Relaxed structures: BaSeS

One point defect at a time was put into BaSeS: Se vacancy; Ba vacancy. The perfect cell has 30 atoms. Its lattice was held, and the atoms relaxed.

BaSeS (Cmcm), relaxed in r2SCAN+D3(BJ):
{"group": "Cmcm", "cell": {"a": 4.366, "b": 19.056, "c": 4.361}, "sites": [["Ba", "4c", 0, 0.14, 0.75], ["S", "4c", 0, 0.3128, 0.75], ["Se", "4c", 0, 0.4322, 0.75]]}

BaSeS (Cmcm), relaxed in rVV10:
{"group": "Cmcm", "cell": {"a": 4.401, "b": 19.058, "c": 4.389}, "sites": [["Ba", "4c", 0, 0.1404, 0.75], ["S", "4c", 0, 0.3127, 0.75], ["Se", "4c", 0, 0.4352, 0.75]]}

A neutral Se vacancy in BaSeS (Cmcm), 30-atom cell, relaxed in r2SCAN+D3(BJ):
29
Lattice="-4.3663 0 -8.7226 8.7326 0 -4.3613 2.1831 -9.5282 4.3613" pbc="T T T"
Ba 4.35 -2.756 -9.809
S 6.579 -3.572 -7.658
Se 2.184 -1.297 -7.721
Ba 2.164 -6.929 -7.641
Ba 6.569 -6.929 -7.624
S -2.165 -3.573 -7.607
S 2.153 -3.572 -7.607
Se -2.265 -1.302 -7.608
Se 6.549 -1.297 -7.544
Se 0 -8.256 -5.452
S 0 -5.981 -5.452
S 4.34 -6.027 -5.536
Ba 4.383 -2.756 -5.456
Ba 0 -2.602 -5.452
Se 4.405 -8.3 -5.354
Ba 2.191 -6.904 -3.278
Ba 6.549 -6.505 -3.271
S 2.165 -3.573 -3.296
S 6.549 -3.243 -3.271
Se 2.265 -1.302 -3.295
Se 8.693 -8.3 -1.188
Se -0.017 -8.212 -1.071
Se 4.383 -8.212 -1.11
S 0.039 -5.944 -1.126
S 4.327 -5.944 -1.055
Ba 0.001 -2.733 -1.079
Ba 4.365 -2.733 -1.101
S 8.759 -6.027 -1.005
Ba 2.175 -6.904 1.098

A neutral Se vacancy in BaSeS (Cmcm), 30-atom cell, relaxed in rVV10:
29
Lattice="-4.4012 0 -8.7773 8.8023 0 -4.3887 2.2006 -9.5291 4.3887" pbc="T T T"
Ba 4.382 -2.77 -9.874
Se 2.207 -1.227 -7.773
Ba 2.182 -6.926 -7.689
Ba 6.621 -6.926 -7.671
S -2.181 -3.564 -7.669
S 2.17 -3.569 -7.662
S 6.632 -3.569 -7.698
Se -2.283 -1.23 -7.634
Se 6.595 -1.227 -7.587
S 4.379 -6.046 -5.576
Se 0 -8.296 -5.486
S 0 -5.964 -5.486
Ba 4.421 -2.77 -5.487
Ba 0 -2.627 -5.486
Se 4.441 -8.392 -5.356
Ba 2.211 -6.885 -3.299
Ba 6.602 -6.509 -3.292
S 2.181 -3.564 -3.302
S 6.602 -3.243 -3.291
Se 2.283 -1.23 -3.338
Se 8.762 -8.392 -1.227
Se -0.012 -8.27 -1.104
Se 4.413 -8.27 -1.09
S 0.034 -5.942 -1.124
S 4.367 -5.942 -1.07
Ba -0.005 -2.708 -1.081
Ba 4.407 -2.708 -1.113
S 8.825 -6.046 -1.007
Ba 2.19 -6.885 1.105

A neutral Ba vacancy in BaSeS (Cmcm), 30-atom cell, relaxed in r2SCAN+D3(BJ):
29
Lattice="-4.3663 0 -8.7226 8.7326 0 -4.3613 2.1831 -9.5282 4.3613" pbc="T T T"
Ba 4.355 -2.692 -9.823
S 4.452 -6.016 -9.66
Ba 2.104 -6.852 -7.765
S 6.557 -3.512 -7.651
Se 2.206 -1.236 -7.662
S -2.16 -3.547 -7.616
S 2.176 -3.512 -7.613
Se -2.187 -1.272 -7.638
Se 6.527 -1.236 -7.603
Ba 6.628 -6.852 -7.5
Se 4.372 -8.247 -5.553
S 4.28 -6.016 -5.604
Se 0 -8.234 -5.452
S 0 -5.971 -5.452
Ba 0 -2.594 -5.452
Ba 4.378 -2.692 -5.442
Ba 2.295 -6.9 -3.333
S 2.16 -3.547 -3.287
S 6.549 -3.53 -3.271
Se 2.187 -1.272 -3.265
Se 6.549 -1.254 -3.271
S 0.159 -5.999 -1.167
Se 0.045 -8.234 -1.076
Se 4.321 -8.234 -1.104
Ba 0.003 -2.737 -1.08
Ba 4.364 -2.737 -1.101
Se 8.727 -8.247 -0.989
S 4.207 -5.999 -1.014
Ba 2.072 -6.9 1.152

A neutral Ba vacancy in BaSeS (Cmcm), 30-atom cell, relaxed in rVV10:
29
Lattice="-4.4012 0 -8.7773 8.8023 0 -4.3887 2.2006 -9.5291 4.3887" pbc="T T T"
Ba 4.389 -2.725 -9.886
S 4.487 -6.014 -9.737
Ba 2.137 -6.838 -7.813
S -2.176 -3.545 -7.669
S 2.187 -3.506 -7.658
S 6.616 -3.506 -7.703
Se -2.204 -1.208 -7.678
Se 2.237 -1.163 -7.717
Se 6.565 -1.163 -7.643
Ba 6.665 -6.838 -7.547
Se 4.414 -8.305 -5.556
S 4.315 -6.014 -5.624
Se 0 -8.289 -5.486
S 0 -5.97 -5.486
Ba 4.413 -2.725 -5.475
Ba 0 -2.599 -5.486
Ba 2.311 -6.886 -3.345
S 2.176 -3.545 -3.303
S 6.602 -3.545 -3.291
Se 2.204 -1.208 -3.294
Se 6.602 -1.213 -3.291
S 0.147 -5.998 -1.18
Se 0.025 -8.291 -1.078
Se 4.376 -8.291 -1.116
Ba 0 -2.754 -1.086
Ba 4.401 -2.754 -1.108
Se 8.79 -8.305 -1.027
S 4.254 -5.998 -1.014
Ba 2.09 -6.886 1.151
